Relaxed structures from a DFT study of Ni on Sn's site in SnO2 (P42/mnm)

They can include metastable forms and reference structures, such as a clean host or a free molecule. Learned potentials proposed many of the starting structures, and made any amorphous part.

A periodic cell (NiO48Sn23, charge -2, atomic moments summing to 2 μB), relaxed in r2SCAN:
72
Lattice="9.5187 0 0 0 9.5187 0 0 0 9.6027" pbc="T T T"
O 3.837 0.917 1.605
O 8.591 0.927 1.606
Sn 2.343 2.342 1.575
Sn 7.177 2.343 1.595
O 0.919 3.838 1.605
O 5.697 3.823 1.601
O 3.824 5.695 1.603
O 8.602 5.682 1.605
Sn 2.345 7.175 1.594
Sn 7.177 7.176 1.575
O 0.931 8.59 1.609
O 5.683 8.601 1.605
Sn 0.001 0 3.15
Sn 4.76 0 3.2
O 1.464 1.465 3.218
O 6.196 1.466 3.21
O 3.302 3.3 3.183
O 8.055 3.323 3.209
Sn 0.001 4.76 3.2
Sn 4.761 4.758 3.186
O 1.467 6.197 3.211
O 6.219 6.218 3.183
O 3.324 8.052 3.211
O 8.056 8.054 3.217
O 3.839 0.926 4.8
O 8.6 0.919 4.8
Sn 2.39 2.389 4.8
Sn 7.15 2.369 4.798
O 0.928 3.839 4.8
O 5.684 3.837 4.8
O 3.837 5.682 4.799
O 8.593 5.68 4.8
Sn 2.371 7.149 4.802
Sn 7.131 7.13 4.8
O 0.921 8.6 4.8
O 5.682 8.593 4.8
Sn 0.001 0 6.45
Sn 4.76 0 6.4
O 1.464 1.465 6.382
O 6.196 1.467 6.389
O 3.302 3.3 6.416
O 8.053 3.322 6.389
Sn 0.001 4.759 6.4
Sn 4.76 4.76 6.413
O 1.466 6.196 6.39
O 6.218 6.218 6.416
O 3.325 8.053 6.39
O 8.056 8.054 6.382
O 3.837 0.917 7.994
O 8.59 0.929 7.991
Sn 2.343 2.342 8.024
Sn 7.176 2.344 8.005
O 0.919 3.837 7.995
O 5.696 3.824 7.997
O 3.824 5.695 7.998
O 8.601 5.681 7.994
Sn 2.344 7.176 8.005
Sn 7.177 7.176 8.024
O 0.929 8.592 7.993
O 5.684 8.602 7.995
Ni 0.001 0 9.601
Sn 4.76 0 9.601
O 1.452 1.452 9.601
O 6.18 1.479 9.602
O 3.311 3.309 9.601
O 8.042 3.339 9.601
Sn 0.001 4.76 9.601
Sn 4.76 4.76 9.602
O 1.479 6.18 9.601
O 6.21 6.21 9.601
O 3.341 8.04 9.601
O 8.069 8.066 9.601

A periodic cell (NiO48Sn23), relaxed in r2SCAN:
72
Lattice="9.5187 0 0 0 9.5187 0 0 0 9.6027" pbc="T T T"
O 8.645 0.868 1.474
O 0.878 8.651 1.474
O 3.826 0.914 1.599
Sn 2.332 2.332 1.589
Sn 7.169 2.351 1.576
O 0.917 3.828 1.598
O 5.692 3.828 1.59
O 3.828 5.69 1.59
O 8.603 5.691 1.599
Sn 2.353 7.168 1.576
Sn 7.188 7.188 1.588
O 5.694 8.606 1.598
Sn 0.002 -0.001 3.158
Sn 4.761 0 3.195
O 6.254 1.429 3.185
O 1.448 1.453 3.216
O 3.297 3.295 3.178
O 8.091 3.265 3.185
Sn 0.001 4.759 3.195
Sn 4.76 4.76 3.187
O 6.224 6.224 3.177
O 1.429 6.253 3.185
O 3.269 8.089 3.185
O 8.069 8.069 3.214
O 3.859 0.94 4.8
O 8.604 0.914 4.801
Sn 2.395 2.394 4.801
Sn 7.152 2.367 4.8
O 5.689 3.831 4.8
O 0.941 3.859 4.8
O 3.831 5.687 4.8
O 8.579 5.66 4.799
Sn 7.126 7.125 4.799
Sn 2.368 7.152 4.799
O 0.916 8.605 4.799
O 5.663 8.579 4.801
Sn 0 -0.001 6.442
Sn 4.76 0 6.405
O 1.451 1.449 6.385
O 6.252 1.43 6.415
O 3.297 3.295 6.422
O 8.091 3.266 6.415
Sn 0.001 4.76 6.405
Sn 4.76 4.759 6.413
O 6.224 6.224 6.421
O 1.43 6.254 6.415
O 3.268 8.089 6.414
O 8.071 8.065 6.385
O 3.826 0.914 8.002
Sn 2.332 2.332 8.011
Sn 7.168 2.351 8.024
O 0.916 3.828 8.001
O 5.692 3.828 8.009
O 3.828 5.691 8.009
O 8.603 5.69 8.002
Sn 2.352 7.168 8.023
Sn 7.188 7.187 8.012
O 5.694 8.605 8.001
O 8.644 0.87 8.124
O 0.878 8.65 8.125
Ni 0.001 0 9.601
Sn 4.76 0 9.601
O 1.361 1.369 9.602
O 6.189 1.473 9.602
O 3.265 3.263 9.601
O 8.049 3.328 9.601
Sn 0.001 4.76 9.601
Sn 4.76 4.759 9.601
O 1.472 6.191 9.601
O 6.254 6.256 9.601
O 3.332 8.046 9.601
O 8.161 8.147 9.601

A periodic cell (NiO48Sn23, atomic moments summing to 1.9 μB), relaxed in r2SCAN:
72
Lattice="9.5187 0 0 0 9.5187 0 0 0 9.6027" pbc="T T T"
O 1.465 6.199 0.001
O 3.323 8.053 0.001
O 8.649 0.868 1.475
O 0.888 8.634 1.493
O 3.83 0.916 1.599
Sn 2.356 2.356 1.587
Sn 7.167 2.352 1.577
O 0.92 3.834 1.598
O 5.696 3.825 1.596
O 3.828 5.69 1.599
O 8.603 5.688 1.599
Sn 2.361 7.159 1.586
Sn 7.164 7.164 1.586
O 5.688 8.601 1.599
Sn 4.76 0 3.197
O 6.255 1.426 3.184
O 1.452 1.455 3.205
O 3.3 3.297 3.187
O 8.095 3.264 3.183
Sn 0.001 4.759 3.197
Sn 4.763 4.757 3.189
O 1.432 6.247 3.193
O 6.222 6.221 3.187
O 3.274 8.086 3.193
O 8.066 8.066 3.205
Sn 0.004 9.515 3.16
O 3.857 0.94 4.799
O 8.605 0.914 4.797
Sn 2.387 2.386 4.8
Sn 7.151 2.369 4.795
O 5.689 3.831 4.8
O 0.942 3.857 4.801
O 3.831 5.687 4.8
O 8.579 5.662 4.799
Sn 2.37 7.15 4.804
Sn 7.134 7.133 4.8
O 0.916 8.605 4.802
O 5.664 8.579 4.801
Sn 4.76 0 6.403
Sn 9.516 0.004 6.439
O 6.246 1.433 6.406
O 1.454 1.453 6.394
O 3.299 3.298 6.413
O 8.088 3.272 6.406
Sn 0.001 4.76 6.403
Sn 4.758 4.762 6.41
O 6.22 6.222 6.413
O 1.426 6.255 6.416
O 3.266 8.093 6.416
O 8.069 8.064 6.394
O 3.833 0.918 8.001
Sn 2.357 2.355 8.013
Sn 7.16 2.359 8.012
O 0.918 3.83 8.001
O 5.692 3.828 8.001
O 3.825 5.694 8.003
O 8.6 5.685 8.001
Sn 2.353 7.167 8.024
Sn 7.165 7.163 8.013
O 5.691 8.603 8.001
O 8.633 0.885 8.107
O 0.872 8.651 8.124
Ni 0.001 0 9.601
Sn 4.761 0 9.601
O 1.416 1.417 9.601
O 6.198 1.466 9.598
O 3.296 3.294 9.601
O 8.055 3.32 9.598
Sn 0.001 4.759 9.601
Sn 4.76 4.759 9.601
O 6.225 6.225 9.601
O 8.104 8.101 9.601

A periodic cell (NiO48Sn23, charge +2), relaxed in r2SCAN:
72
Lattice="9.5187 0 0 0 9.5187 0 0 0 9.6027" pbc="T T T"
O 3.227 3.205 0.006
O 1.427 6.245 0.035
O 1.444 0.663 0.528
O 1.083 8.989 1.29
O 8.526 0.789 1.464
O 3.848 0.942 1.61
Sn 7.14 2.353 1.577
O 0.923 3.781 1.571
O 5.681 3.814 1.591
O 3.856 5.604 1.58
O 8.584 5.676 1.588
Sn 2.492 7.069 1.57
Sn 7.146 7.159 1.58
O 5.674 8.589 1.597
Sn 2.425 2.4 1.685
O 1.396 6.301 3.128
Sn 4.77 0 3.203
Sn 9.425 0.115 3.217
O 6.25 1.432 3.201
O 1.421 1.476 3.213
O 8.107 3.237 3.178
O 3.33 3.318 3.236
Sn 4.804 4.765 3.207
Sn 9.508 4.755 3.183
O 6.232 6.244 3.179
O 3.248 8.108 3.152
O 8.137 8.06 3.156
O 3.828 0.923 4.798
Sn 2.371 2.376 4.794
Sn 7.121 2.399 4.813
O 0.948 3.866 4.788
O 5.718 3.883 4.808
O 3.83 5.738 4.765
O 8.577 5.66 4.786
Sn 2.338 7.174 4.782
Sn 7.163 7.153 4.78
O 5.671 8.576 4.791
O 0.908 8.661 4.775
O 8.578 0.957 4.856
O 3.349 3.356 6.314
Sn 0.006 0.014 6.447
O 6.208 1.447 6.414
O 1.465 1.484 6.432
O 8.089 3.267 6.427
Sn 4.768 4.841 6.384
Sn 9.511 4.752 6.394
O 1.418 6.247 6.4
O 6.227 6.249 6.394
O 3.237 8.095 6.415
O 8.073 8.083 6.377
Sn 4.747 9.506 6.397
Sn 2.496 2.488 7.882
O 3.769 0.914 8.015
Sn 7.133 2.365 8.014
O 0.939 3.792 8.025
O 5.645 3.817 7.976
O 3.779 5.646 8.02
O 8.609 5.681 7.993
Sn 2.329 7.159 8.015
Sn 7.162 7.167 7.973
O 5.677 8.609 7.994
O 8.636 0.901 8.123
O 0.791 8.602 8.115
Ni 9.336 9.43 9.542
Sn 4.761 0.001 9.6
O 6.163 1.484 9.589
O 8.049 3.309 9.598
Sn 4.805 4.745 9.581
Sn 9.501 4.76 9.599
O 6.242 6.237 9.576
O 3.345 8.025 9.59
O 8.076 8.103 9.571

A periodic cell (NiO48Sn23, charge +2, atomic moments summing to 1.7 μB), relaxed in r2SCAN:
72
Lattice="9.5187 0 0 0 9.5187 0 0 0 9.6027" pbc="T T T"
O 8.652 0.866 1.455
O 0.87 8.652 1.458
O 3.822 0.914 1.594
Sn 2.345 2.344 1.6
Sn 7.153 2.367 1.579
O 0.916 3.823 1.593
O 5.687 3.833 1.587
O 3.833 5.686 1.588
O 8.605 5.697 1.594
Sn 2.367 7.153 1.579
Sn 7.175 7.174 1.6
O 5.698 8.604 1.593
Sn 4.761 0 3.197
O 1.444 1.449 3.207
O 6.262 1.423 3.179
O 3.299 3.295 3.181
O 8.097 3.258 3.179
Sn 0.001 4.759 3.197
Sn 4.76 4.759 3.193
O 6.224 6.221 3.181
O 1.423 6.261 3.179
O 3.26 8.096 3.179
O 8.072 8.075 3.207
Sn 0.002 9.517 3.171
O 3.86 0.943 4.799
O 8.603 0.916 4.8
Sn 2.392 2.391 4.8
Sn 7.149 2.371 4.8
O 5.69 3.829 4.8
O 0.945 3.86 4.8
O 3.83 5.689 4.8
O 8.576 5.659 4.799
Sn 2.372 7.148 4.8
Sn 7.129 7.128 4.8
O 0.917 8.603 4.799
O 5.661 8.575 4.8
Sn -0.001 0.001 6.429
Sn 4.76 0 6.402
O 1.449 1.444 6.392
O 6.261 1.422 6.42
O 3.297 3.298 6.419
O 8.098 3.259 6.42
Sn 0.001 4.76 6.402
Sn 4.761 4.759 6.406
O 6.221 6.223 6.419
O 1.423 6.261 6.42
O 3.259 8.096 6.42
O 8.077 8.07 6.393
O 3.823 0.915 8.006
Sn 2.345 2.345 7.999
Sn 7.154 2.366 8.021
O 0.915 3.822 8.006
O 5.688 3.832 8.012
O 3.833 5.686 8.012
O 8.604 5.696 8.006
Sn 2.368 7.152 8.02
Sn 7.175 7.174 8
O 5.699 8.605 8.006
O 8.651 0.867 8.142
O 0.869 8.653 8.145
Ni 0.001 0 9.602
Sn 4.76 0 9.601
O 1.355 1.356 9.601
O 6.203 1.464 9.601
O 3.261 3.26 9.601
O 8.057 3.316 9.601
Sn 0.001 4.76 9.601
Sn 4.761 4.759 9.601
O 1.463 6.203 9.601
O 6.259 6.258 9.601
O 3.318 8.055 9.601
O 8.166 8.162 9.601

A periodic cell (NiO48Sn23, charge +2, atomic moments summing to 3.6 μB), relaxed in r2SCAN:
72
Lattice="9.5187 0 0 0 9.5187 0 0 0 9.6027" pbc="T T T"
O 6.213 1.454 0.001
O 8.066 3.306 0
O 8.646 0.873 1.446
O 0.867 8.653 1.442
O 3.834 0.927 1.594
Sn 2.384 2.384 1.603
Sn 7.136 2.384 1.584
O 0.928 3.834 1.594
O 5.684 3.835 1.602
O 3.833 5.687 1.6
O 8.593 5.685 1.594
Sn 2.379 7.14 1.579
Sn 7.136 7.135 1.603
O 5.686 8.592 1.594
Sn 0.002 -0.001 3.179
Sn 4.76 0 3.196
O 1.443 1.448 3.186
O 6.266 1.416 3.181
O 3.305 3.301 3.203
O 8.104 3.254 3.181
Sn 0.001 4.76 3.196
Sn 4.758 4.762 3.201
O 6.219 6.215 3.204
O 1.416 6.266 3.178
O 3.254 8.104 3.178
O 8.072 8.076 3.186
O 3.853 0.939 4.8
O 8.603 0.916 4.8
Sn 2.377 2.376 4.8
Sn 7.152 2.367 4.801
O 5.696 3.824 4.799
O 0.94 3.852 4.8
O 3.825 5.695 4.801
O 8.581 5.667 4.8
Sn 7.144 7.143 4.8
Sn 2.368 7.152 4.798
O 0.917 8.603 4.8
O 5.668 8.58 4.8
Sn 0 0.001 6.421
Sn 4.761 0 6.403
O 1.448 1.442 6.413
O 6.267 1.415 6.422
O 3.302 3.304 6.396
O 8.105 3.252 6.422
Sn 0.001 4.759 6.404
Sn 4.763 4.757 6.399
O 6.216 6.218 6.396
O 1.417 6.265 6.419
O 3.255 8.102 6.418
O 8.077 8.071 6.414
O 3.835 0.927 8.005
Sn 2.385 2.383 7.997
Sn 7.142 2.378 8.02
O 0.928 3.833 8.006
O 5.688 3.832 8
O 3.836 5.684 7.997
O 8.592 5.685 8.005
Sn 2.385 7.135 8.016
Sn 7.136 7.135 7.997
O 5.686 8.592 8.006
O 8.654 0.866 8.157
O 0.874 8.645 8.154
Ni 0.001 0 9.601
Sn 4.76 0 9.601
O 1.432 1.431 9.601
O 3.3 3.299 9.601
Sn 0.001 4.759 9.601
Sn 4.76 4.76 9.601
O 1.455 6.212 9.599
O 6.22 6.219 9.601
O 3.307 8.065 9.599
O 8.089 8.088 9.601

A periodic cell (NiO48Sn23, charge -1, atomic moments summing to 1 μB), relaxed in r2SCAN:
72
Lattice="9.5187 0 0 0 9.5187 0 0 0 9.6027" pbc="T T T"
O 6.187 1.473 0.009
O 8.047 3.333 0.009
O 0.869 8.65 1.482
O 3.833 0.921 1.599
O 8.594 0.926 1.575
Sn 2.339 2.342 1.578
Sn 7.166 2.354 1.606
O 0.916 3.835 1.605
O 5.693 3.827 1.599
O 3.822 5.697 1.596
O 8.598 5.687 1.599
Sn 2.341 7.179 1.564
Sn 7.177 7.181 1.578
O 5.685 8.604 1.605
Sn 4.756 0.006 3.197
Sn 9.501 0.019 3.152
O 1.464 1.45 3.214
O 6.212 1.456 3.217
O 3.3 3.298 3.182
O 8.063 3.308 3.217
Sn 4.76 4.76 3.186
Sn 9.514 4.764 3.197
O 1.431 6.246 3.176
O 6.222 6.22 3.182
O 3.273 8.089 3.176
O 8.069 8.056 3.213
O 3.852 0.936 4.806
O 8.603 0.917 4.819
Sn 2.392 2.39 4.8
Sn 7.151 2.369 4.815
O 5.687 3.833 4.808
O 0.937 3.85 4.793
O 3.833 5.686 4.792
O 8.584 5.668 4.806
Sn 7.129 7.128 4.8
Sn 2.37 7.15 4.785
O 0.918 8.602 4.781
O 5.669 8.583 4.793
O 6.247 1.43 6.423
O 1.451 1.463 6.386
O 3.299 3.299 6.418
O 8.09 3.273 6.423
Sn 0.007 4.755 6.403
Sn 4.761 4.759 6.413
O 1.457 6.211 6.383
O 6.221 6.221 6.418
O 3.309 8.062 6.383
O 8.057 8.069 6.386
Sn 0.02 9.5 6.447
Sn 4.765 9.513 6.403
O 3.836 0.915 7.995
Sn 2.344 2.337 8.021
Sn 7.18 2.34 8.036
O 0.922 3.832 8.001
O 5.698 3.822 8.004
O 3.828 5.692 8
O 8.605 5.684 7.995
Sn 2.355 7.165 7.994
Sn 7.182 7.176 8.022
O 0.927 8.593 8.024
O 5.688 8.598 8.001
O 8.651 0.868 8.117
Ni 0.001 0 9.601
Sn 4.76 0 9.601
O 1.417 1.416 9.601
O 3.294 3.293 9.601
Sn 0.001 4.76 9.601
Sn 4.76 4.76 9.602
O 1.473 6.186 9.591
O 6.227 6.226 9.601
O 3.334 8.046 9.591
O 8.103 8.102 9.601

A periodic cell (NiO48Sn23, charge -1, atomic moments summing to 2.9 μB), relaxed in r2SCAN:
72
Lattice="9.5187 0 0 0 9.5187 0 0 0 9.6027" pbc="T T T"
O 3.826 0.912 1.599
O 8.612 0.908 1.565
Sn 2.344 2.344 1.583
Sn 7.172 2.348 1.591
O 0.911 3.826 1.6
O 5.694 3.826 1.596
O 3.827 5.692 1.597
O 8.608 5.693 1.599
Sn 2.35 7.17 1.591
Sn 7.175 7.176 1.582
O 0.909 8.611 1.561
O 5.693 8.608 1.6
Sn 4.759 0.001 3.198
O 1.464 1.457 3.214
O 6.21 1.459 3.2
O 3.3 3.297 3.181
O 8.06 3.309 3.2
Sn 0 4.761 3.198
Sn 4.761 4.758 3.188
O 1.457 6.213 3.201
O 6.223 6.219 3.181
O 3.306 8.063 3.201
O 8.063 8.056 3.214
Sn 0.002 9.518 3.159
O 3.843 0.928 4.801
O 8.601 0.918 4.799
Sn 2.391 2.39 4.8
Sn 7.149 2.371 4.799
O 0.929 3.842 4.798
O 5.684 3.836 4.801
O 3.837 5.683 4.799
O 8.592 5.677 4.801
Sn 2.372 7.147 4.8
Sn 7.129 7.128 4.8
O 0.919 8.6 4.801
O 5.678 8.591 4.798
Sn 0 0.001 6.441
Sn 4.762 -0.001 6.401
O 1.458 1.463 6.386
O 6.214 1.456 6.399
O 3.298 3.3 6.419
O 8.064 3.305 6.399
Sn 0.002 4.758 6.401
Sn 4.76 4.76 6.412
O 1.46 6.209 6.399
O 6.22 6.222 6.419
O 3.31 8.059 6.399
O 8.057 8.062 6.386
O 3.827 0.911 7.999
O 8.612 0.908 8.039
Sn 2.345 2.343 8.018
Sn 7.171 2.349 8.008
O 0.912 3.826 8.001
O 5.694 3.826 8.003
O 3.827 5.693 8.004
O 8.609 5.692 7.999
Sn 2.349 7.171 8.008
Sn 7.176 7.174 8.018
O 0.909 8.611 8.035
O 5.694 8.607 8.001
Ni 0.001 0 9.601
Sn 4.76 0 9.601
O 1.409 1.408 9.601
O 6.189 1.474 9.601
O 3.292 3.291 9.601
O 8.046 3.331 9.601
Sn 0.001 4.76 9.601
Sn 4.76 4.759 9.601
O 1.475 6.188 9.601
O 6.228 6.228 9.601
O 3.332 8.045 9.601
O 8.112 8.111 9.601

A periodic cell (NiO48Sn23, charge +1, atomic moments summing to 0.9 μB), relaxed in r2SCAN:
72
Lattice="9.5187 0 0 0 9.5187 0 0 0 9.6027" pbc="T T T"
O 8.647 0.869 1.465
O 0.875 8.649 1.466
O 3.824 0.915 1.596
Sn 2.34 2.34 1.593
Sn 7.161 2.359 1.576
O 0.917 3.826 1.595
O 5.69 3.83 1.589
O 3.83 5.688 1.589
O 8.603 5.694 1.596
Sn 2.36 7.16 1.576
Sn 7.179 7.179 1.594
O 5.695 8.604 1.596
Sn 0.001 -0.001 3.162
Sn 4.761 0 3.195
O 6.258 1.426 3.183
O 1.446 1.452 3.21
O 3.297 3.296 3.18
O 8.095 3.261 3.183
Sn 0.001 4.759 3.194
Sn 4.76 4.759 3.189
O 6.223 6.223 3.18
O 1.425 6.258 3.182
O 3.264 8.093 3.182
O 8.07 8.071 3.21
O 3.86 0.942 4.799
O 8.605 0.913 4.801
Sn 2.393 2.393 4.8
Sn 7.151 2.369 4.8
O 5.69 3.83 4.8
O 0.944 3.861 4.8
O 3.83 5.688 4.8
O 8.577 5.658 4.799
Sn 7.127 7.126 4.8
Sn 2.37 7.15 4.799
O 0.915 8.605 4.8
O 5.661 8.577 4.8
Sn 0 0.001 6.439
Sn 4.76 0 6.404
O 1.451 1.447 6.389
O 6.257 1.426 6.418
O 3.298 3.296 6.419
O 8.095 3.261 6.418
Sn 0.001 4.76 6.404
Sn 4.76 4.759 6.41
O 6.223 6.223 6.419
O 1.426 6.258 6.417
O 3.264 8.093 6.417
O 8.074 8.067 6.39
O 3.826 0.915 8.004
Sn 2.341 2.339 8.006
Sn 7.161 2.359 8.024
O 0.917 3.825 8.004
O 5.69 3.831 8.01
O 3.831 5.688 8.01
O 8.603 5.692 8.004
Sn 2.36 7.16 8.023
Sn 7.18 7.178 8.007
O 5.697 8.604 8.004
O 8.646 0.87 8.133
O 0.874 8.65 8.135
Ni 0.001 0 9.601
Sn 4.76 0 9.601
O 1.358 1.361 9.601
O 6.192 1.47 9.601
O 3.264 3.262 9.601
O 8.051 3.326 9.601
Sn 0.001 4.76 9.601
Sn 4.76 4.759 9.601
O 1.47 6.193 9.601
O 6.256 6.256 9.601
O 3.329 8.048 9.601
O 8.162 8.158 9.601

A periodic cell (NiO48Sn23, charge +1, atomic moments summing to 2.7 μB), relaxed in r2SCAN:
72
Lattice="9.5187 0 0 0 9.5187 0 0 0 9.6027" pbc="T T T"
O 6.203 1.46 0.003
O 8.06 3.316 0.003
O 8.629 0.89 1.494
O 0.869 8.651 1.468
O 3.831 0.922 1.595
Sn 2.371 2.369 1.6
Sn 7.148 2.372 1.589
O 0.921 3.828 1.595
O 5.688 3.833 1.599
O 3.828 5.691 1.596
O 8.597 5.689 1.595
Sn 7.151 7.149 1.601
Sn 2.363 7.157 1.574
O 5.693 8.599 1.595
Sn 4.761 0.001 3.197
Sn 9.516 0.003 3.171
O 6.246 1.432 3.192
O 1.449 1.451 3.199
O 3.303 3.301 3.194
O 8.088 3.273 3.192
Sn 0 4.759 3.197
Sn 4.758 4.762 3.196
O 6.218 6.217 3.195
O 1.423 6.256 3.177
O 3.265 8.096 3.177
O 8.069 8.07 3.199
O 3.854 0.94 4.801
O 8.602 0.917 4.804
Sn 2.385 2.384 4.8
Sn 7.149 2.371 4.807
O 5.692 3.828 4.801
O 0.941 3.854 4.799
O 3.828 5.691 4.798
O 8.579 5.665 4.801
Sn 2.372 7.148 4.793
Sn 7.136 7.135 4.8
O 0.919 8.601 4.795
O 5.666 8.579 4.799
Sn 4.76 -0.001 6.402
O 1.451 1.449 6.401
O 6.256 1.423 6.423
O 3.303 3.302 6.405
O 8.098 3.263 6.422
Sn 0.002 4.76 6.403
Sn 4.763 4.757 6.403
O 1.432 6.246 6.408
O 6.218 6.217 6.405
O 3.274 8.087 6.407
O 8.071 8.068 6.401
Sn 0.004 9.515 6.429
O 3.828 0.92 8.004
Sn 2.37 2.37 7.999
Sn 7.158 2.362 8.026
O 0.923 3.83 8.005
O 5.692 3.828 8.004
O 3.833 5.686 8.001
O 8.599 5.691 8.005
Sn 2.373 7.147 8.01
Sn 7.15 7.15 8
O 5.69 8.597 8.005
O 8.651 0.868 8.132
O 0.891 8.628 8.105
Ni 0.001 0 9.601
Sn 4.76 0 9.601
O 1.415 1.414 9.601
O 3.292 3.291 9.601
Sn 0.001 4.76 9.601
Sn 4.76 4.76 9.601
O 1.46 6.203 9.596
O 6.229 6.228 9.601
O 3.318 8.059 9.596
O 8.107 8.105 9.601

A periodic cell (NiO96Sn47, charge -2, atomic moments summing to 2 μB), relaxed in r2SCAN:
144
Lattice="-9.5187 -9.5187 0 9.5187 -9.5187 0 0 -9.5187 9.6027" pbc="T T T"
O -1.488 -15.689 0
Sn -0.007 -14.283 0
O -3.299 -12.818 0
O 1.445 -12.813 0
O -6.169 -11.007 0
O -1.451 -10.97 0
O 3.295 -10.964 0
Sn -4.764 -9.526 0
Sn 0 -9.519 0
Sn 4.764 -9.512 0
O -8.063 -8.063 0
O -3.295 -8.073 0
O 1.451 -8.068 0
O 6.17 -8.03 0
O -6.2 -6.201 0
O -1.446 -6.224 0
O 3.299 -6.22 0
Sn -4.759 -4.76 0
Sn 0.007 -4.755 0
Sn 4.76 -4.76 0
O -3.319 -3.319 0
O 1.488 -3.349 0
O -1.455 -1.456 0
Ni 0 0 0
O -0.936 -18.103 1.6
Sn -2.349 -16.689 1.595
Sn 2.349 -16.689 1.572
O -3.831 -15.207 1.604
O 0.925 -15.181 1.606
O -5.688 -13.35 1.604
O -0.918 -13.334 1.602
O 3.829 -13.348 1.602
Sn -7.17 -11.868 1.595
Sn -2.375 -11.894 1.606
Sn 2.377 -11.896 1.603
Sn 7.17 -11.868 1.572
O -8.583 -10.454 1.601
O -3.816 -10.437 1.602
O 0.922 -10.44 1.609
O 5.662 -10.443 1.606
O -5.662 -8.594 1.606
O -0.921 -8.597 1.609
O 3.816 -8.601 1.602
Sn -2.377 -7.142 1.603
Sn 2.376 -7.143 1.606
O -3.829 -5.69 1.602
O 0.918 -5.703 1.602
O -0.925 -3.857 1.606
Sn 0 -19.038 3.117
O -1.463 -20.501 3.207
O -3.333 -17.565 3.211
O 1.462 -17.574 3.207
O -6.216 -15.735 3.206
O -1.472 -15.704 3.211
O 3.304 -15.733 3.18
Sn -4.759 -14.278 3.196
Sn -0.005 -14.274 3.202
Sn 4.759 -14.278 3.197
O -8.047 -12.852 3.211
O -3.303 -12.822 3.206
O 1.45 -12.817 3.203
O 6.214 -12.823 3.181
O -6.185 -10.991 3.211
O -1.455 -10.975 3.211
O 3.298 -10.969 3.203
Sn -4.755 -9.524 3.202
Sn 0 -9.519 3.23
Sn 4.755 -9.514 3.202
O -3.298 -8.069 3.204
O 1.456 -8.063 3.211
O -1.45 -6.221 3.203
Sn 0.005 -4.764 3.202
Sn 2.375 -21.412 4.795
O 0.922 -19.96 4.78
O -5.682 -18.111 4.806
O -0.923 -18.115 4.781
O 3.836 -18.111 4.797
Sn -7.134 -16.653 4.817
Sn -2.375 -16.663 4.795
Sn 2.384 -16.653 4.785
O -8.592 -15.201 4.805
O -3.835 -15.203 4.805
O 0.927 -15.201 4.797
O 5.684 -15.203 4.798
O -5.684 -13.354 4.805
O -0.927 -13.356 4.805
O 3.835 -13.354 4.798
O 8.592 -13.355 4.797
Sn -2.384 -11.903 4.817
Sn 2.375 -11.894 4.808
Sn 7.134 -11.903 4.786
O -3.836 -10.445 4.805
O 0.923 -10.441 4.822
O 5.682 -10.445 4.797
O -0.922 -8.597 4.822
Sn -2.375 -7.144 4.808
Sn -0.005 -23.793 6.401
O 1.45 -22.336 6.399
O -1.456 -20.493 6.391
O 3.298 -20.488 6.399
Sn -4.755 -19.043 6.401
Sn 0 -19.038 6.373
Sn 4.755 -19.032 6.401
O -3.298 -17.587 6.399
O 1.456 -17.582 6.391
O 6.185 -17.565 6.391
O -6.214 -15.733 6.422
O -1.45 -15.739 6.399
O 3.303 -15.735 6.396
O 8.047 -15.704 6.391
Sn -4.759 -14.278 6.406
Sn 0.005 -14.282 6.401
Sn 4.759 -14.278 6.406
O 1.472 -12.852 6.391
O -3.304 -12.823 6.422
O 6.216 -12.822 6.396
O -1.462 -10.982 6.396
O 3.333 -10.991 6.391
O 1.463 -8.056 6.395
Sn 0 -9.519 6.485
O 0.925 -24.699 7.997
O -0.918 -22.853 8
O 3.829 -22.866 8.001
Sn -2.376 -21.413 7.997
Sn 2.377 -21.414 8
O -3.815 -19.955 8
O 0.921 -19.959 7.993
O 5.662 -19.962 7.997
O -5.662 -18.113 7.997
O -0.921 -18.116 7.993
O 3.816 -18.119 8
O 8.583 -18.103 8.002
Sn -7.17 -16.689 8.03
Sn -2.376 -16.661 8
Sn 2.376 -16.662 7.996
Sn 7.17 -16.689 8.007
O -3.829 -15.209 8
O 0.918 -15.222 8
O 5.688 -15.207 7.999
O -0.925 -13.376 7.997
O 3.831 -13.35 7.999
Sn -2.349 -11.868 8.03
Sn 2.349 -11.868 8.007
O 0.936 -10.454 8.002
